Computed properties of Ti2Sn3O10 (P-421m)

Ti2Sn3O10 was built from Ti2Sn3O10 (Cmm2) by rearranging the Ti and Sn atoms into a pattern of space group P-421m.

Method
We optimised the atoms and lattice with plane-wave PBE, keeping the symmetry. For comparison we relaxed it with the machine-learned potential MACE-MPA-0 and r2SCAN.

Computing times, on virtual CPUs of a shared Intel Xeon (Granite Rapids) server
Method | k-points | One run
PBE | 4×4×1 | 2.2 min on 1 CPU
r2SCAN | 4×4×1 | 75 s on 1 CPU
MACE-MPA-0 | n/a | under 1 s on 1 CPU
One run is the wall time to compute the 30-atom cell from scratch, at fixed geometry with those k-points, plus any analysis of its bands, orbitals and charges, which differs between methods.

Structure
data_Ti2Sn3O10
_symmetry_space_group_name_H-M 'P-421m'
_symmetry_Int_Tables_number 113
_cell_length_a 4.752
_cell_length_b 4.752
_cell_length_c 15.695
_cell_angle_alpha 90
_cell_angle_beta 90
_cell_angle_gamma 90
loop_
_atom_site_label
_atom_site_fract_x
_atom_site_fract_y
_atom_site_fract_z
O1 0.3065 0.1935 0.1562
O2 0.3076 0.1924 0.5473
O3 0.3016 0.1984 0.3629
O4 0.1934 0.6934 0.0525
O5 0.1901 0.6901 0.2628
Ti1 0 0.5 0.3606
Sn1 0.5 0 0.2599
Sn2 0.5 0 0.0517
Ti2 0.5 0 0.4537
Sn3 0 0.5 0.1572

Properties
Property | Method and value
Band gap (eV) | PBE gives 1.51, r2SCAN gives 2.31
Formation energy (eV/atom) | PBE gives −2.156, MACE-MPA-0 gives −2.347, r2SCAN gives −2.431
Volume per atom (Å³) | PBE gives 11.81, MACE-MPA-0 gives 11.81, r2SCAN gives 11.42
Harmonic-mean electron mass (m_e) | PBE gives 0.375, r2SCAN gives 0.470
Harmonic-mean hole mass (m_e) | PBE gives 2.40, r2SCAN gives 2.30

In PBE the gap is direct; the valence edge is mainly O p; the conduction edge is mainly Sn s and O s.

Stability
At 0 K, PBE finds it unstable, with imaginary vibration at the zone centre (down to 130i cm⁻¹).